Relaxed structures: GeSi2C2Sn

One point defect at a time was put into GeSi2C2Sn: C-on-Ge antisite; Sn interstitial; Cu interstitial. The perfect cell has 24 atoms. Its lattice was held, and the atoms relaxed.

A neutral Sn interstitial in GeSi2C2Sn (P3m1), 24-atom cell, relaxed in PBEsol (GPAW):
25
Lattice="6.9781 0 0 -3.4891 6.0432 0 0 0 8.7627" pbc="T T T"
Ge 1.997 0.66 0.217
Ge 4.702 0.66 0.217
Sn 1.609 3.004 2.517
Sn 5.09 3.004 2.517
Sn -0.14 5.994 2.555
Sn 3.349 6.039 2.614
C 1.622 1.014 3.318
C 5.077 1.014 3.318
C -0.14 3.967 3.278
C 3.349 3.987 3.288
Si -0.14 3.98 5.121
Si 3.349 4.023 5.138
Si 1.593 0.992 5.154
Si 5.106 0.992 5.154
C -1.949 5.024 5.547
C 1.67 5.024 5.547
C -0.14 1.965 5.692
C 3.349 1.997 5.721
Si -1.28 5.071 7.261
Si 1.001 5.071 7.261
Si -0.14 1.514 7.532
Si 3.349 2.212 7.589
Ge -1.588 3.141 8.645
Ge 1.309 3.141 8.645
Sn 3.349 5.07 8.724

A neutral Cu interstitial in GeSi2C2Sn (P3m1), 24-atom cell, relaxed in PBEsol (GPAW):
25
Lattice="6.9781 0 0 -3.4891 6.0432 0 0 0 8.7627" pbc="T T T"
Ge 4.37 3.52 0.107
Sn -1.673 2.98 2.529
Sn 1.82 2.972 2.538
Sn -3.408 6.002 2.538
Sn 0.118 5.975 2.524
C 1.84 0.952 3.271
C 5.322 0.971 3.307
C 0.076 3.97 3.307
C 3.553 3.992 3.307
Si 2.134 0.782 5.084
Si 5.275 1.032 5.173
Si -0.001 3.98 5.173
Si 3.563 3.986 5.158
C 3.633 1.961 5.631
C -1.626 4.938 5.631
C 1.8 5.004 5.706
C -0.396 2.243 5.907
Cu 1.069 1.397 6.915
Si 3.284 1.902 7.509
Si -1.749 5.27 7.509
Si 1.833 4.985 7.582
Si -0.779 2.464 7.782
Ge 6.81 0.288 8.694
Ge 1.411 3.023 8.694
Ge 0.099 5.986 8.695
